Relaxed structures: Ta5Pt

Biaxial strain was applied to Ta5Pt in the (100) plane. Positive strain is tensile. The atoms and the rest of the lattice relaxed, so that the only stress is the imposed one.

Ta5Pt (C2/m), relaxed in N12 (VASP):
{"group": "C2/m", "cell": {"a": 10.198, "b": 3.342, "c": 6.381, "beta": 108.78}, "sites": [["Pt", "2c", 0, 0, 0.5], ["Ta", "2a", 0, 0, 0], ["Ta", "4i", 0.1641, 0.5, 0.8334], ["Ta", "4i", 0.168, 0.5, 0.3325]]}

Ta5Pt (C2/m), relaxed in r2SCAN+D3(BJ) (our DFT code):
{"group": "C2/m", "cell": {"a": 10.199, "b": 3.357, "c": 6.375, "beta": 108.73}, "sites": [["Pt", "2c", 0, 0, 0.5], ["Ta", "2a", 0, 0, 0], ["Ta", "4i", 0.1649, 0.5, 0.834], ["Ta", "4i", 0.1682, 0.5, 0.3323]]}

Ta5Pt (C2/m), relaxed in optB88-vdW (CP2K):
{"group": "C2/m", "cell": {"a": 10.264, "b": 3.387, "c": 6.421, "beta": 108.68}, "sites": [["Pt", "2c", 0, 0, 0.5], ["Ta", "2a", 0, 0, 0], ["Ta", "4i", 0.1653, 0.5, 0.8343], ["Ta", "4i", 0.1682, 0.5, 0.3322]]}

Ta5Pt (C2/m), -0.75% biaxial strain in the (100) plane, relaxed in r2SCAN (our DFT code):
{"group": "C2/m", "cell": {"a": 10.316, "b": 3.347, "c": 6.353, "beta": 108.46}, "sites": [["Pt", "2c", 0, 0, 0.5], ["Ta", "2a", 0, 0, 0], ["Ta", "4i", 0.1649, 0.5, 0.834], ["Ta", "4i", 0.1676, 0.5, 0.3319]]}

Ta5Pt (C2/m), -0.75% biaxial strain in the (100) plane, relaxed in PBEsol (our DFT code):
{"group": "C2/m", "cell": {"a": 10.238, "b": 3.331, "c": 6.315, "beta": 108.35}, "sites": [["Pt", "2c", 0, 0, 0.5], ["Ta", "2a", 0, 0, 0], ["Ta", "4i", 0.1649, 0.5, 0.8341], ["Ta", "4i", 0.1678, 0.5, 0.3318]]}

Ta5Pt (C2/m), -0.75% biaxial strain in the (100) plane, relaxed in N12 (VASP):
{"group": "C2/m", "cell": {"a": 10.266, "b": 3.317, "c": 6.333, "beta": 108.48}, "sites": [["Pt", "2c", 0, 0, 0.5], ["Ta", "2a", 0, 0, 0], ["Ta", "4i", 0.1642, 0.5, 0.8333], ["Ta", "4i", 0.1674, 0.5, 0.3321]]}

Ta5Pt (C2/m), -0.75% biaxial strain in the (100) plane, relaxed in HSE06 (our DFT code):
{"group": "C2/m", "cell": {"a": 10.332, "b": 3.345, "c": 6.353, "beta": 108.66}, "sites": [["Pt", "2c", 0, 0, 0.5], ["Ta", "2a", 0, 0, 0], ["Ta", "4i", 0.1651, 0.5, 0.8341], ["Ta", "4i", 0.1674, 0.5, 0.3317]]}

Ta5Pt (C2/m), -0.75% biaxial strain in the (100) plane, relaxed in optB88-vdW (CP2K):
{"group": "C2/m", "cell": {"a": 10.336, "b": 3.362, "c": 6.372, "beta": 108.38}, "sites": [["Pt", "2c", 0, 0, 0.5], ["Ta", "2a", 0, 0, 0], ["Ta", "4i", 0.1653, 0.5, 0.8343], ["Ta", "4i", 0.1677, 0.5, 0.3318]]}

Ta5Pt (C2/m), +0.75% biaxial strain in the (100) plane, relaxed in r2SCAN (our DFT code):
{"group": "C2/m", "cell": {"a": 10.179, "b": 3.397, "c": 6.449, "beta": 109.07}, "sites": [["Pt", "2c", 0, 0, 0.5], ["Ta", "2a", 0, 0, 0], ["Ta", "4i", 0.1651, 0.5, 0.8338], ["Ta", "4i", 0.1684, 0.5, 0.3327]]}

Ta5Pt (C2/m), +0.75% biaxial strain in the (100) plane, relaxed in PBEsol (our DFT code):
{"group": "C2/m", "cell": {"a": 10.099, "b": 3.381, "c": 6.41, "beta": 108.92}, "sites": [["Pt", "2c", 0, 0, 0.5], ["Ta", "2a", 0, 0, 0], ["Ta", "4i", 0.165, 0.5, 0.834], ["Ta", "4i", 0.1687, 0.5, 0.3325]]}

Ta5Pt (C2/m), +0.75% biaxial strain in the (100) plane, relaxed in N12 (VASP):
{"group": "C2/m", "cell": {"a": 10.136, "b": 3.367, "c": 6.428, "beta": 109.09}, "sites": [["Pt", "2c", 0, 0, 0.5], ["Ta", "2a", 0, 0, 0], ["Ta", "4i", 0.1642, 0.5, 0.8334], ["Ta", "4i", 0.1684, 0.5, 0.3328]]}

Ta5Pt (C2/m), +0.75% biaxial strain in the (100) plane, relaxed in HSE06 (our DFT code):
{"group": "C2/m", "cell": {"a": 10.2, "b": 3.395, "c": 6.449, "beta": 109.25}, "sites": [["Pt", "2c", 0, 0, 0.5], ["Ta", "2a", 0, 0, 0], ["Ta", "4i", 0.1652, 0.5, 0.8339], ["Ta", "4i", 0.1681, 0.5, 0.3324]]}

Ta5Pt (C2/m), +0.75% biaxial strain in the (100) plane, relaxed in optB88-vdW (CP2K):
{"group": "C2/m", "cell": {"a": 10.196, "b": 3.413, "c": 6.469, "beta": 108.99}, "sites": [["Pt", "2c", 0, 0, 0.5], ["Ta", "2a", 0, 0, 0], ["Ta", "4i", 0.1654, 0.5, 0.8342], ["Ta", "4i", 0.1686, 0.5, 0.3326]]}

Ta5Pt (C2/m), +1.5% biaxial strain in the (100) plane, relaxed in r2SCAN (our DFT code):
{"group": "C2/m", "cell": {"a": 10.117, "b": 3.423, "c": 6.497, "beta": 109.4}, "sites": [["Pt", "2c", 0, 0, 0.5], ["Ta", "2a", 0, 0, 0], ["Ta", "4i", 0.1654, 0.5, 0.8337], ["Ta", "4i", 0.1686, 0.5, 0.3331]]}

Ta5Pt (C2/m), +1.5% biaxial strain in the (100) plane, relaxed in PBEsol (our DFT code):
{"group": "C2/m", "cell": {"a": 10.035, "b": 3.407, "c": 6.458, "beta": 109.23}, "sites": [["Pt", "2c", 0, 0, 0.5], ["Ta", "2a", 0, 0, 0], ["Ta", "4i", 0.1652, 0.5, 0.8339], ["Ta", "4i", 0.1689, 0.5, 0.3329]]}

Ta5Pt (C2/m), +1.5% biaxial strain in the (100) plane, relaxed in N12 (VASP):
{"group": "C2/m", "cell": {"a": 10.077, "b": 3.392, "c": 6.476, "beta": 109.42}, "sites": [["Pt", "2c", 0, 0, 0.5], ["Ta", "2a", 0, 0, 0], ["Ta", "4i", 0.1645, 0.5, 0.8335], ["Ta", "4i", 0.1687, 0.5, 0.3331]]}

Ta5Pt (C2/m), +1.5% biaxial strain in the (100) plane, relaxed in r2SCAN+D3(BJ) (our DFT code):
{"group": "C2/m", "cell": {"a": 10.072, "b": 3.407, "c": 6.471, "beta": 109.36}, "sites": [["Pt", "2c", 0, 0, 0.5], ["Ta", "2a", 0, 0, 0], ["Ta", "4i", 0.1653, 0.5, 0.8337], ["Ta", "4i", 0.1687, 0.5, 0.3331]]}

Ta5Pt (C2/m), +1.5% biaxial strain in the (100) plane, relaxed in HSE06 (our DFT code):
{"group": "C2/m", "cell": {"a": 10.138, "b": 3.421, "c": 6.497, "beta": 109.59}, "sites": [["Pt", "2c", 0, 0, 0.5], ["Ta", "2a", 0, 0, 0], ["Ta", "4i", 0.1656, 0.5, 0.8336], ["Ta", "4i", 0.1682, 0.5, 0.3328]]}

Ta5Pt (C2/m), +1.5% biaxial strain in the (100) plane, relaxed in optB88-vdW (CP2K):
{"group": "C2/m", "cell": {"a": 10.132, "b": 3.438, "c": 6.517, "beta": 109.31}, "sites": [["Pt", "2c", 0, 0, 0.5], ["Ta", "2a", 0, 0, 0], ["Ta", "4i", 0.1656, 0.5, 0.8341], ["Ta", "4i", 0.1688, 0.5, 0.333]]}

Ta5Pt (C2/m), +1.5% biaxial strain in the (100) plane, other dimensions held, relaxed in r2SCAN (our DFT code):
{"group": "C2/m", "cell": {"a": 10.262, "b": 3.423, "c": 6.497, "beta": 109.01}, "sites": [["Pt", "2c", 0, 0, 0.5], ["Ta", "2a", 0, 0, 0], ["Ta", "4i", 0.1653, 0.5, 0.8339], ["Ta", "4i", 0.1683, 0.5, 0.3327]]}

Ta5Pt (C2/m), +1.5% biaxial strain in the (100) plane, other dimensions held, relaxed in PBEsol (our DFT code):
{"group": "C2/m", "cell": {"a": 10.182, "b": 3.407, "c": 6.458, "beta": 108.89}, "sites": [["Pt", "2c", 0, 0, 0.5], ["Ta", "2a", 0, 0, 0], ["Ta", "4i", 0.1652, 0.5, 0.8341], ["Ta", "4i", 0.1686, 0.5, 0.3325]]}

Ta5Pt (C2/m), +1.5% biaxial strain in the (100) plane, other dimensions held, relaxed in N12 (VASP):
{"group": "C2/m", "cell": {"a": 10.214, "b": 3.392, "c": 6.476, "beta": 109.04}, "sites": [["Pt", "2c", 0, 0, 0.5], ["Ta", "2a", 0, 0, 0], ["Ta", "4i", 0.1646, 0.5, 0.8337], ["Ta", "4i", 0.1683, 0.5, 0.3326]]}

Ta5Pt (C2/m), +1.5% biaxial strain in the (100) plane, other dimensions held, relaxed in HSE06 (our DFT code):
{"group": "C2/m", "cell": {"a": 10.28, "b": 3.421, "c": 6.497, "beta": 109.2}, "sites": [["Pt", "2c", 0, 0, 0.5], ["Ta", "2a", 0, 0, 0], ["Ta", "4i", 0.1656, 0.5, 0.8339], ["Ta", "4i", 0.1679, 0.5, 0.3324]]}

Ta5Pt (C2/m), +1.5% biaxial strain in the (100) plane, other dimensions held, relaxed in optB88-vdW (CP2K):
{"group": "C2/m", "cell": {"a": 10.281, "b": 3.438, "c": 6.517, "beta": 108.94}, "sites": [["Pt", "2c", 0, 0, 0.5], ["Ta", "2a", 0, 0, 0], ["Ta", "4i", 0.1656, 0.5, 0.8343], ["Ta", "4i", 0.1684, 0.5, 0.3325]]}
